Hexagonal Hf4ZnAsN2 from first principles

Hf4ZnAsN2 was built from Ti4ZnAsN2 (P-6m2) by replacing Ti by Hf.

Method
Our DFT code relaxed the cell in r2SCAN, with our DFT code's soft PAW datasets, plane waves to 500 eV, Gaussian smearing of 0.1 eV. A copy was also relaxed with PBEsol (our DFT code).

Computing times, on virtual CPUs of a shared AMD EPYC server
Method | k-points | One run
r2SCAN (our DFT code) | 14×14×3 | 93 s on 1 CPU
PBEsol (our DFT code) | 14×14×3 | 51 s on 1 CPU
r2SCAN+SOC (our DFT code) | 14×14×3 | 1.8 min on 2 CPUs
TM (VASP) | 14×14×3 | not given
HISS (our DFT code) | 11×11×3 | 42 s on 8 CPUs
HSE06 (our DFT code) | 11×11×3 | 82 s on 8 CPUs
One run is the wall time to compute the 8-atom cell from scratch, at fixed geometry with those k-points, plus any analysis of its bands, orbitals and charges, which differs between methods.

The resistivity is only the part that phonons cause in a perfect, ordered crystal, by the Boltzmann equation with harmonic phonons and no thermal expansion. In tests, half of 74 compounds measured 1.1 to 2 times r2SCAN's value, or 1.2 to 2.1 times PBEsol's, in part from their defects. A quarter measured more, carbides often several times as much, and a few about a third less than was computed. Spin-orbit coupling is left out, and can matter with Hf: in tests with Ta, W, Re, Ir and Pt, leaving it out put the resistivity 4 to 36% low. The mean over directions is the inverse of the mean conductivity, and is near a polycrystal's value.

Structure
{"space_group": "P-6m2 (No. 187)", "abc_angstrom": [3.315, 3.315, 12.942], "angles": [90, 90, 120], "sites": [["N", "2h", 0.3333, 0.6667, 0.2595], ["Hf", "2i", 0.6667, 0.3333, 0.355], ["Hf", "2g", 0, 0, 0.168], ["Zn", "1e", 0.6667, 0.3333, 0], ["As", "1b", 0, 0, 0.5]]}

Properties
Formation energy (eV/atom): r2SCAN gives −1.209, PBEsol gives −1.203
Volume per atom (Å³): r2SCAN gives 15.40, PBEsol gives 15.09
Resistivity from phonons at 300 K (mean over directions), in μΩ cm: r2SCAN gives 30.2, PBEsol gives 29.2
Bulk modulus (GPa): PBEsol gives 168

It has no band gap in r2SCAN, and the states at the Fermi level are mainly Hf d. It has none in HISS or HSE06 either.

Stability
At 0 K, r2SCAN finds no imaginary vibration in a supercell of 400 atoms.